Computed properties of HfZrIr3W (R3m)

This crystal was built from HfZrCo4 (F-43m) by replacing Co by W, then replacing 75% of the W by Ir in an ordered pattern.

We optimised the atoms and lattice with plane-wave r2SCAN in our DFT code, keeping the symmetry. We then ran RPA@r2SCAN (VASP) on the result. For comparison we relaxed it with PBEsol (our DFT code).

Computing times, on virtual CPUs of a shared AMD EPYC server
Method | k-points | One run
r2SCAN (our DFT code) | 9×9×9 | 1.7 min on 1 CPU
PBEsol (our DFT code) | 9×9×9 | 68 s on 1 CPU
r2SCAN+D3(BJ) (our DFT code) | 9×9×9 | 60 s on 1 CPU
RPA@r2SCAN (VASP) | n/a | not given
One run is the wall time to compute the 6-atom cell from scratch, at fixed geometry with those k-points, plus any analysis of its bands, orbitals and charges, which differs between methods. The RPA's time for a cell covers about twenty starts of its program, on the primitive cell and several k-meshes, which count as one run.

A machine-learned potential finds that this structure, once disturbed, distorts and gains at least 8 meV per atom. The RPA's numerical error is about 5 meV per atom in a crystal with a clear gap and 15 in one without, or at times three times that, so it doesn't resolve smaller differences. The density of states is a broadened average over interpolated bands, and can be 20% or more from the value at the Fermi level itself.

The crystal is trigonal (R3m). Its primitive cell in extended XYZ format, in Å:
6
Lattice="0 3.7838 3.7838 3.6422 0.1416 3.6422 3.7838 3.7838 0" pbc="T T T"
W 4.609 2.958 4.609
Ir 4.679 4.782 2.786
Ir 2.786 2.888 2.786
Ir 2.786 4.782 4.679
Zr 5.587 5.764 5.587
Hf 3.616 0.168 3.616

Formation energy (eV/atom): r2SCAN gives −0.695, PBEsol gives −0.636, RPA@r2SCAN gives −0.635
Volume per atom (Å³): r2SCAN gives 17.04, PBEsol gives 16.77
Bulk modulus (GPa): r2SCAN gives 257, PBEsol gives 263
Density of states within 0.4 eV of E_F (states/eV per atom): r2SCAN gives 0.72, PBEsol gives 0.76
Shear modulus (GPa): r2SCAN gives 119, PBEsol gives 123
Debye temperature from elasticity (K): r2SCAN gives 344, PBEsol gives 349

It has no band gap in r2SCAN, and the states at the Fermi level are mainly Ir d, Zr d and Hf d.

At 0 K, PBEsol finds it unstable, with imaginary vibration at the zone centre (down to 42i cm⁻¹).